Relaxed structures: BaAuSb

In BaAuSb, every Sb atom was replaced by P or As. Each began in the structure of BaAuSb, and the atoms and the lattice relaxed within its symmetry.

BaAuSb (P63/mmc), relaxed in PBEsol (VASP):
{"group": "P6_3/mmc", "cell": {"a": 4.745, "c": 9.228}, "sites": [["Au", "2c", "1/3", "2/3", 0.25], ["Ba", "2a", 0, 0, 0], ["Sb", "2d", "1/3", "2/3", 0.75]]}

BaAuSb (P63/mmc), relaxed in LDA (GPAW):
{"group": "P6_3/mmc", "cell": {"a": 4.702, "c": 9.157}, "sites": [["Au", "2c", "1/3", "2/3", 0.25], ["Ba", "2a", 0, 0, 0], ["Sb", "2d", "1/3", "2/3", 0.75]]}

BaAuP (P63/mmc), relaxed in PBEsol (VASP):
{"group": "P6_3/mmc", "cell": {"a": 4.356, "c": 9.039}, "sites": [["Au", "2c", "1/3", "2/3", 0.25], ["Ba", "2a", 0, 0, 0], ["P", "2d", "1/3", "2/3", 0.75]]}

BaAuP (P63/mmc), relaxed in LDA (GPAW):
{"group": "P6_3/mmc", "cell": {"a": 4.331, "c": 9.032}, "sites": [["Au", "2c", "1/3", "2/3", 0.25], ["Ba", "2a", 0, 0, 0], ["P", "2d", "1/3", "2/3", 0.75]]}

BaAuAs (P63/mmc), relaxed in PBEsol (VASP):
{"group": "P6_3/mmc", "cell": {"a": 4.522, "c": 8.984}, "sites": [["As", "2d", "1/3", "2/3", 0.75], ["Au", "2c", "1/3", "2/3", 0.25], ["Ba", "2a", 0, 0, 0]]}

BaAuAs (P63/mmc), relaxed in LDA (GPAW):
{"group": "P6_3/mmc", "cell": {"a": 4.493, "c": 8.937}, "sites": [["As", "2d", "1/3", "2/3", 0.75], ["Au", "2c", "1/3", "2/3", 0.25], ["Ba", "2a", 0, 0, 0]]}

BaAuAs (P63/mmc), held on the lattice of BaAuSb, relaxed in PBEsol (VASP):
{"group": "P6_3/mmc", "cell": {"a": 4.748, "c": 9.221}, "sites": [["As", "2d", "1/3", "2/3", 0.75], ["Au", "2c", "1/3", "2/3", 0.25], ["Ba", "2a", 0, 0, 0]]}

BaAuAs (P63/mmc), held on the lattice of BaAuSb, relaxed in LDA (GPAW):
{"group": "P6_3/mmc", "cell": {"a": 4.703, "c": 9.157}, "sites": [["As", "2d", "1/3", "2/3", 0.75], ["Au", "2c", "1/3", "2/3", 0.25], ["Ba", "2a", 0, 0, 0]]}
